Computed properties of Cs3OsS4 (I4/mmm)

This crystal was modelled from Rb3OsO4 (I4/mmm) by replacing O by S, then replacing Rb by Cs.

Method
The geometry is from r2SCAN (VASP, 450 eV cutoff) under symmetry constraints. Values from PBEsol (VASP) and the machine-learned potential MACE-MPA-0 follow a separate relaxation.

Computing times, on virtual CPUs of a shared AMD EPYC server
Method | k-points | One run
r2SCAN (VASP) | 7×7×7 | not given
r2SCAN (GPAW) | 7×7×7 | 4.9 min on 8 CPUs
PBEsol (VASP) | 7×7×7 | not given
LAK (VASP) | 7×7×7 | not given
TASK (VASP) | 7×7×7 | not given
HSE06 (VASP) | 6×6×6 | not given
MACE-MPA-0 | n/a | under 1 s on 1 CPU
One run is the wall time to compute the 8-atom cell from scratch, at fixed geometry with those k-points, plus any analysis of its bands, orbitals and charges, which differs between methods. HSE06 (VASP) takes its exact exchange from every second k-point along each axis.

A machine-learned potential finds that this structure, once disturbed, distorts and gains at least 169 meV per atom. r2SCAN tends to overstate a metal's moments. The formation energy's elemental references include the S8 molecule. Bulk Cs3OsS4 was computed with parallel spins. At its relaxed geometry under PBEsol, one antiparallel start ends within 15 meV per magnetic atom, so the true order is left open. That test may not hold for r2SCAN, which finds much larger moments.

Structure
The crystal is tetragonal (I4/mmm). Its primitive cell in fractional coordinates:
a, b, c = 7.041, 7.041, 7.041 Å; α, β, γ = 109°, 109°, 110.41°
S 0.3047 0.3047 0.6093
S 0.6953 0.6953 0.3907
S 0.3047 0.6953 0
S 0.6953 0.3047 0
Cs 0 0 0
Cs 0.75 0.25 0.5
Cs 0.25 0.75 0.5
Os 0.5 0.5 0

Properties
Formation energy (eV/atom): r2SCAN gives −0.713, PBEsol gives −0.558, MACE-MPA-0 gives −0.548
Spin moment per atom (μB): r2SCAN gives 0.13, PBEsol gives 0.09
Volume per atom (Å³): r2SCAN gives 33.58, PBEsol gives 31.46, MACE-MPA-0 gives 35.92
Bulk modulus (GPa): MACE-MPA-0 gives 20

It has no band gap in r2SCAN, and the states at the Fermi level are mainly Os d and S p.

Stability
At 0 K, MACE-MPA-0 finds it unstable, with imaginary vibration at the zone centre (down to 77i cm⁻¹).